Cr3NiP4 (Cc)

This crystal was modelled from Cr3NiP4 (Pm) by rearranging the Cr and Ni atoms into a pattern of space group Cc.

How was it computed?
Structure relaxed by PBEsol in the program VASP. Also run on that structure: r2SCAN (VASP). Relaxed separately: the machine-learned potential PET-OMat-S.

Computing times, on virtual CPUs of a shared Intel Xeon server
Method | k-points | One run
PBEsol (VASP) | 6×6×6 | not given
r2SCAN (VASP) | 6×6×6 | not given
PET-OMat-S | n/a | under 1 s on 1 CPU
PBEsol+DMFT (w2dynamics) | 6×6×6 | 12 min on 16 CPUs
One run is the wall time to compute the 16-atom cell from scratch, at fixed geometry with those k-points, plus any analysis of its bands, orbitals and charges, which differs between methods. DMFT's k-points and times are for primitive cells, which can have fewer atoms, and one run covers its bands and all the iterations of its loop.

The formation energy's elemental references include orthorhombic P. Bulk Cr3NiP4 (Cc order) was computed with parallel spins. At its relaxed geometry under PBEsol, one antiparallel start ends within 15 meV per magnetic atom, so the true order is left open.

Where are the atoms?
The crystal is monoclinic (Cc). Its primitive cell in extended XYZ format, in Å:
16
Lattice="0 -6.1217 0.0069 5.2368 -3.0609 0.0096 -0.0069 3.0543 5.897" pbc="T T T"
P 3.644 -0.022 4.268
P 3.548 -3.047 4.328
P 0.974 0 2.112
P 0.96 -3.077 2.156
P 4.287 -4.574 1.381
P 4.192 -7.671 1.327
P 1.636 1.511 5.102
P 1.622 -1.533 5.064
Cr 0.018 -3.032 5.848
Cr 0.012 -0.042 5.851
Cr 2.643 -6.058 0.62
Cr 5.194 -4.53 3.572
Cr 2.582 -4.63 2.909
Cr 2.577 -1.498 2.899
Ni 2.626 -3.118 0.596
Ni 5.211 -1.591 3.547

What is known of its stability?
At 0 K, PET-OMat-S finds no imaginary vibration at the zone centre. In PBEsol another ordering, of space group Pm, lies 34 meV/atom lower.

What does the calculation predict?
Property | Method and value
Formation energy (eV/atom) | PBEsol gives −0.588, PET-OMat-S gives −0.502
Spin moment per atom (μB) | PBEsol gives 0.18, r2SCAN gives 0.51
Volume per atom (Å³) | PBEsol gives 11.82, PET-OMat-S gives 12.35
Bulk modulus (GPa) | PET-OMat-S gives 146

It has no band gap in PBEsol, and the states at the Fermi level are mainly Cr d. Dynamical mean-field theory (PBEsol+DMFT in w2dynamics; U = 4.5 eV and J = 0.7 eV on Cr d; U = 8.5 eV and J = 0.93 eV on Ni d; a static U of 2 eV on P p) describes the paramagnet at 600 K. Such results depend on U and J, and some true Mott insulators stay metals. The paramagnet is a Fermi liquid. It has a mass enhancement of 1.6 and unscreened d moments of up to 0.8 μB.